Relaxed structures: AgCu7O4

A uniaxial stress strained AgCu7O4 along [1-100]. Positive strain is tensile. Indices refer to the conventional cell of the ordered crystal (R-3m). On the cubic axes of the simpler crystal in which Cu and Ag aren't told apart, [1-100] is of the type <211>. The atoms and the rest of the lattice relaxed, so that the only stress is the imposed one.

AgCu7O4 (R-3m), relaxed in PBE (GPAW):
{"group": "R-3m", "cell": {"a": 6.142, "c": 15.491}, "sites": [["Ag", "3b", 0, 0, 0.5], ["Cu", "3a", 0, 0, 0], ["Cu", "9d", 0, 0.5, 0.5], ["Cu", "9e", 0, 0.5, 0], ["O", "6c", 0, 0, 0.123], ["O", "6c", 0, 0, 0.3639]]}

AgCu7O4 (R-3m), -1.5% uniaxial strain along [1-100], relaxed in PBE (GPAW):
{"group": "C2/m", "cell": {"a": 10.48, "b": 6.172, "c": 6.268, "beta": 123.72}, "sites": [["Ag", "2d", 0, 0.5, 0.5], ["Cu", "2a", 0, 0, 0], ["Cu", "2b", 0, 0.5, 0], ["Cu", "2c", 0, 0, 0.5], ["Cu", "4e", 0.25, 0.25, 0], ["Cu", "4f", 0.25, 0.25, 0.5], ["O", "4i", 0.1236, 0, 0.366], ["O", "4i", 0.1364, 0.5, 0.9038]]}

AgCu7O4 (R-3m), -3% uniaxial strain along [1-100], relaxed in PBE (GPAW):
{"group": "C2/m", "cell": {"a": 10.32, "b": 6.205, "c": 6.276, "beta": 123.04}, "sites": [["Ag", "2d", 0, 0.5, 0.5], ["Cu", "2a", 0, 0, 0], ["Cu", "2b", 0, 0.5, 0], ["Cu", "2c", 0, 0, 0.5], ["Cu", "4e", 0.25, 0.25, 0], ["Cu", "4f", 0.25, 0.25, 0.5], ["O", "4i", 0.1244, 0, 0.3635], ["O", "4i", 0.1369, 0.5, 0.8999]]}

AgCu7O4 (R-3m), -4.5% uniaxial strain along [1-100], relaxed in PBE (GPAW):
{"group": "C2/m", "cell": {"a": 10.156, "b": 6.192, "c": 6.336, "beta": 122.43}, "sites": [["Ag", "2d", 0, 0.5, 0.5], ["Cu", "2a", 0, 0, 0], ["Cu", "2b", 0, 0.5, 0], ["Cu", "2c", 0, 0, 0.5], ["Cu", "4e", 0.25, 0.25, 0], ["Cu", "4f", 0.25, 0.25, 0.5], ["O", "4i", 0.1236, 0, 0.3591], ["O", "4i", 0.1356, 0.5, 0.893]]}

AgCu7O4 (R-3m), -4.5% uniaxial strain along [1-100], other dimensions held, relaxed in PBE (GPAW):
{"group": "C2/m", "cell": {"a": 10.161, "b": 6.143, "c": 6.174, "beta": 123.27}, "sites": [["Ag", "2d", 0, 0.5, 0.5], ["Cu", "2a", 0, 0, 0], ["Cu", "2b", 0, 0.5, 0], ["Cu", "2c", 0, 0, 0.5], ["Cu", "4e", 0.25, 0.25, 0], ["Cu", "4f", 0.25, 0.25, 0.5], ["O", "4i", 0.1249, 0, 0.3637], ["O", "4i", 0.1374, 0.5, 0.8997]]}
